Computed properties of Na2VMoO4 (C2/m)

The starting structure is that of LiMoO2 (R-3m), with Li replaced by Na and half of the Mo replaced by V in one ordered arrangement.

How was it computed?
We optimised the atoms and lattice with plane-wave PBEsol in VASP, keeping the symmetry.

Computing times, on virtual CPUs of a shared server
Method | k-points | One run
PBEsol (VASP) | 12×7×12 | 2.4 min on 12 CPUs
One run is the wall time to compute the 8-atom cell from scratch, at fixed geometry with those k-points, plus any analysis of its bands, orbitals and charges, which differs between methods.

PBEsol often misses the gap of magnetic compounds like this one. The spins were started parallel, and another order may lie lower.

Where are the atoms?
{"space_group": "C2/m (No. 12)", "abc_angstrom": [11.442, 2.875, 4.972], "angles": [90, 98.09, 90], "sites": [["O", "4i", 0.3942, 0, 0.1224], ["O", "4i", 0.1129, 0, 0.3643], ["Na", "4i", 0.7518, 0, 0.2474], ["V", "2a", 0, 0, 0], ["Mo", "2d", 0, 0.5, 0.5]]}

What does the calculation predict?
Property | PBEsol

The machine-learned potential SevenNet-0 has no result, as it relaxes the parent to another structure.